Relaxed structures: PtAl

Films of PtAl with (110) faces were cut to different thicknesses. Each has the bulk's composition, and bare surfaces. The in-plane lattice was held at the bulk's, and all atoms relaxed.

The (110) surface of PtAl (Pm-3m), 4.3 Å film, relaxed in r2SCAN (VASP):
4
Lattice="3.0655 0 0 0 4.3353 0 0 0 15.1622" pbc="T T F"
Al 1.533 0 6.537
Pt 0 2.168 6.53
Pt 0 0 8.633
Al 1.533 2.168 8.625

The (110) surface of PtAl (Pm-3m), 4.3 Å film, relaxed in PBEsol (GPAW):
4
Lattice="3.0639 0 0 0 4.3331 0 0 0 15.1622" pbc="T T F"
Al 1.532 0 6.513
Pt 0 2.167 6.543
Pt 0 0 8.619
Al 1.532 2.167 8.65

The (110) surface of PtAl (Pm-3m), 6.5 Å film, relaxed in r2SCAN (VASP):
6
Lattice="3.0655 0 0 0 4.3353 0 0 0 17.3244" pbc="T T F"
Al 1.533 0 6.445
Pt 0 2.168 6.633
Pt 0 0 8.662
Al 1.533 2.168 8.662
Pt 0 2.168 10.691
Al 1.533 0 10.88

The (110) surface of PtAl (Pm-3m), 8.6 Å film, relaxed in r2SCAN (VASP):
8
Lattice="3.0655 0 0 0 4.3353 0 0 0 19.4866" pbc="T T F"
Al 1.533 0 6.473
Pt 0 2.168 6.621
Al 1.533 2.168 8.619
Pt 0 0 8.74
Pt 0 2.168 10.746
Al 1.533 0 10.868
Pt 0 0 12.866
Al 1.533 2.168 13.014

The (110) surface of PtAl (Pm-3m), 8.6 Å film, relaxed in PBEsol (GPAW):
8
Lattice="3.0639 0 0 0 4.3331 0 0 0 19.4866" pbc="T T F"
Al 1.532 0 6.455
Pt 0 2.167 6.622
Al 1.532 2.167 8.625
Pt 0 0 8.737
Pt 0 2.167 10.75
Al 1.532 0 10.862
Pt 0 0 12.865
Al 1.532 2.167 13.031

The (110) surface of PtAl (Pm-3m), 10.8 Å film, relaxed in r2SCAN (VASP):
10
Lattice="3.0655 0 0 0 4.3353 0 0 0 21.6488" pbc="T T F"
Al 1.533 0 6.457
Pt 0 2.168 6.612
Al 1.533 2.168 8.631
Pt 0 0 8.731
Al 1.533 0 10.824
Pt 0 2.168 10.824
Pt 0 0 12.918
Al 1.533 2.168 13.018
Pt 0 2.168 15.037
Al 1.533 0 15.192
